Relaxed structures: LiAg

The outermost plane of Li on both faces of a (10-10) film of LiAg was replaced by Zn, Cd or Au. The film has 12 atoms in its cell. They relaxed, at the in-plane lattice that an earlier step gave it.

A (10-10) film of LiAg, about 8 Å thick, relaxed in PBE (VASP):
12
Lattice="2.9351 0 0 0 8.8983 0 0 0 19.783" pbc="T T F"
Li 0 2.225 6.338
Ag 1.468 0.141 7.415
Ag 1.468 4.308 7.415
Li 0 6.674 7.952
Li 1.468 2.225 9.071
Ag 0 0 9.892
Ag 0 4.449 9.892
Li 1.468 6.674 10.712
Li 0 2.225 11.831
Ag 1.468 4.59 12.368
Ag 1.468 8.757 12.368
Li 0 6.674 13.445

A (10-10) film of LiAg, about 8 Å thick, with Zn for the outermost Li, relaxed in PBE (VASP):
12
Lattice="2.9351 0 0 0 8.8983 0 0 0 20.1116" pbc="T T F"
Zn 0 2.225 6.744
Ag 1.468 0.128 7.578
Ag 1.468 4.321 7.578
Li 0 6.674 8.144
Li 1.468 2.225 9.268
Ag 0 0 10.056
Ag 0 4.449 10.056
Li 1.468 6.674 10.844
Li 0 2.225 11.968
Ag 1.468 4.577 12.534
Ag 1.468 8.77 12.534
Zn 0 6.674 13.368

A (10-10) film of LiAg, about 8 Å thick, with Cd for the outermost Li, relaxed in PBE (VASP):
12
Lattice="2.9351 0 0 0 8.8983 0 0 0 20.1116" pbc="T T F"
Cd 0 2.225 6.245
Ag 1.468 0.055 7.571
Ag 1.468 4.394 7.571
Li 0 6.674 8.216
Li 1.468 2.225 9.183
Ag 0 0 10.056
Ag 0 4.449 10.056
Li 1.468 6.674 10.928
Li 0 2.225 11.895
Ag 1.468 4.505 12.541
Ag 1.468 8.843 12.541
Cd 0 6.674 13.866

A (10-10) film of LiAg, about 8 Å thick, with Au for the outermost Li, relaxed in PBE (VASP):
12
Lattice="2.9351 0 0 0 8.8983 0 0 0 20.1116" pbc="T T F"
Au 0 2.225 6.755
Ag 1.468 4.518 7.551
Ag 1.468 8.829 7.551
Li 0 6.674 8.385
Li 1.468 2.225 8.943
Ag 0 0 10.056
Ag 0 4.449 10.056
Li 1.468 6.674 11.168
Li 0 2.225 11.726
Ag 1.468 0.069 12.56
Ag 1.468 4.38 12.56
Au 0 6.674 13.357
